ZrMo2Se2Te4 (P3m1)

This crystal was modelled from TiMo2Se2Te4 (P3m1) by replacing Ti by Zr.

Method
Structure relaxed by r2SCAN+rVV10 in our DFT code. Relaxed separately: rVV10 (our DFT code).

Computing times, on virtual CPUs of a shared AMD EPYC server
Method | k-points | One run
r2SCAN+rVV10 (our DFT code) | 10×10×2 | 2.2 min on 1 CPU
r2SCAN+rVV10 (VASP) | 10×10×2 | not given
rVV10 (our DFT code) | 10×10×2 | 79 s on 1 CPU
SCAN (VASP) | 10×10×2 | not given
MS1 (VASP) | 10×10×2 | not given
HSE06 (VASP) | 10×10×2 | not given
One run is the wall time to compute the 9-atom cell from scratch, at fixed geometry with those k-points, plus any analysis of its bands, orbitals and charges, which differs between methods. HSE06 (VASP) takes its exact exchange from every second k-point along each axis.

Structure
data_ZrMo2Se2Te4
_symmetry_space_group_name_H-M 'P3m1'
_symmetry_Int_Tables_number 156
_cell_length_a 3.596
_cell_length_b 3.596
_cell_length_c 21.146
_cell_angle_alpha 90
_cell_angle_beta 90
_cell_angle_gamma 120
loop_
_atom_site_label
_atom_site_fract_x
_atom_site_fract_y
_atom_site_fract_z
Zr1 0 0 0.001
Se1 0.3333 0.6667 0.0813
Se2 0.3333 0.6667 0.9203
Mo1 0 0 0.3505
Mo2 0.3333 0.6667 0.6794
Te1 0 0 0.5958
Te2 0 0 0.7635
Te3 0.3333 0.6667 0.2665
Te4 0.3333 0.6667 0.4343

Zr has 6 Se at 2.68 to 2.69 Å.

Properties
Property | Method and value
Formation energy (eV/atom) | r2SCAN+rVV10 gives −0.656, rVV10 gives −0.494
Volume per atom (Å³) | r2SCAN+rVV10 gives 26.31, rVV10 gives 26.95
Highest TO phonon at Γ (cm⁻¹) | rVV10 gives 264

It has no band gap in r2SCAN+rVV10. It has none in HSE06 either.

Stability
At 0 K, rVV10 finds a vibration that is very soft or unstable.